Computed properties of Ba2SrCaTe4 (P2/m)

The starting structure is a calculated one from the Alexandria database (agm004834765).

How was it computed?
r2SCAN: meta-GGA DFT (VASP), gave the structure
HSE06: hybrid DFT (VASP), relaxed for itself
PBEsol: plane-wave DFT (GPAW), relaxed for itself

Computing times, on virtual CPUs of a shared Intel Xeon server
Method | k-points | One run
r2SCAN (VASP) | 3×5×3 | not given
r2SCAN (GPAW) | 3×5×3 | 3.9 min on 8 CPUs
PBEsol (GPAW) | 3×5×3 | 3.6 min on 2 CPUs
TPSS (VASP) | 3×5×3 | not given
TM (VASP) | 3×5×3 | not given
r2SCANh (VASP) | 2×4×2 | not given
HSE06 (VASP) | 2×4×2 | not given
One run is the wall time to compute the 8-atom cell from scratch, at fixed geometry with those k-points, plus any analysis of its bands, orbitals and charges, which differs between methods. Semilocal runs correct the energies, forces and stresses of r2SCANh (VASP) and HSE06 (VASP) for a coarse k-mesh, and a single run's time leaves them out.

Spin-orbit coupling is left out of the properties listed below, though the crystal holds Te. The HSE06 k-mesh is coarse, which can put its gap about 0.05 eV off.

Where are the atoms?
data_Ba2SrCaTe4
_symmetry_space_group_name_H-M 'P2/m'
_symmetry_Int_Tables_number 10
_cell_length_a 8.333
_cell_length_b 4.812
_cell_length_c 8.347
_cell_angle_alpha 90
_cell_angle_beta 109.43
_cell_angle_gamma 90
loop_
_atom_site_label
_atom_site_fract_x
_atom_site_fract_y
_atom_site_fract_z
Ca1 0.5 0 0.5
Sr1 0 0.5 0.5
Te1 0.2499 0 0.733
Te2 0.2623 0.5 0.2707
Ba1 0 0 0
Ba2 0.5 0.5 0

What does the calculation predict?
Property | Method and value
Band gap (eV) | r2SCAN gives 1.93, HSE06 gives 2.26, PBEsol gives 1.33
Formation energy (eV/atom) | r2SCAN gives −2.030, HSE06 gives −1.952, PBEsol gives −1.707
Volume per atom (Å³) | r2SCAN gives 39.46, HSE06 gives 39.17, PBEsol gives 37.77
Bulk modulus (GPa) | r2SCAN gives 34, PBEsol gives 35
Harmonic-mean hole mass (m_e) | r2SCAN gives 0.42, HSE06 gives 0.41, PBEsol gives 0.33
Shear modulus (GPa) | r2SCAN gives 20, PBEsol gives 20

In r2SCAN the gap is nearly direct; the valence edge is mainly Te p.

What is known of its stability?
At 0 K, PBEsol finds no imaginary vibration at the zone centre.